Computed properties of Sb6Se2Te7 (C2/m)

The starting structure is that of Sb2Te3 (R-3m), with 2/9 of the Te replaced by Se in one ordered arrangement.

How was it computed?
r2SCAN+D3(BJ): meta-GGA DFT (VASP), gave the structure
HSE06: hybrid DFT (VASP), at the r2SCAN+D3(BJ) geometry
rev-vdW-DF2: plane-wave DFT (VASP), relaxed for itself

Computing times, on virtual CPUs of a shared Intel Xeon server
Method | k-points | One run
r2SCAN+D3(BJ) (VASP) | 4×4×3 | not given
r2SCAN+D3(BJ) (GPAW) | 4×4×3 | 21 min on 8 CPUs
rev-vdW-DF2 (VASP) | 4×4×3 | not given
r2SCAN+rVV10 (VASP) | 4×4×3 | not given
HSE06 (VASP) | 2×2×2 | not given
One run is the wall time to compute the 15-atom cell from scratch, at fixed geometry with those k-points, plus any analysis of its bands, orbitals and charges, which differs between methods.

Spin-orbit coupling is left out of the properties listed below, though the crystal holds Sb and Te.

Where are the atoms?
The crystal is monoclinic (C2/m). Its primitive cell in POSCAR format:
Sb6Se2Te7
1.0
3.6524 -6.341 0.0228
3.6524 6.341 0.0228
-2.3747 0 10.2068
Se Sb Te
2 6 7
Direct
0.7743 0.7743 0.3393
0.2257 0.2257 0.6607
0.2715 0.9438 0.8041
0.0562 0.7285 0.1959
0.9438 0.2715 0.8041
0.7285 0.0562 0.1959
0.5976 0.5976 0.8043
0.4024 0.4024 0.1957
0.4466 0.1183 0.3637
0.8817 0.5534 0.6363
0.6706 0.3294 0
0.1183 0.4466 0.3637
0.5534 0.8817 0.6363
0.3294 0.6706 0
0 0 0

What does the calculation predict?
Property | r2SCAN+D3(BJ) | HSE06 | rev-vdW-DF2
Band gap (eV) | 0.34 | 0.44 | 0.00
Formation energy (eV/atom) | −0.152 | n/a | −0.146
Volume per atom (Å³) | 31.56 | n/a | 31.56
Harmonic-mean electron mass (m_e) | 0.129 | n/a | n/a

In r2SCAN+D3(BJ) the gap is direct; the valence edge is mainly Te p and Sb s; the conduction edge is mainly Sb p and Te s.

What is known of its stability?
At 0 K, the machine-learned potential PET-OMat-S+D3(BJ) finds no imaginary vibration in a supercell of 60 atoms.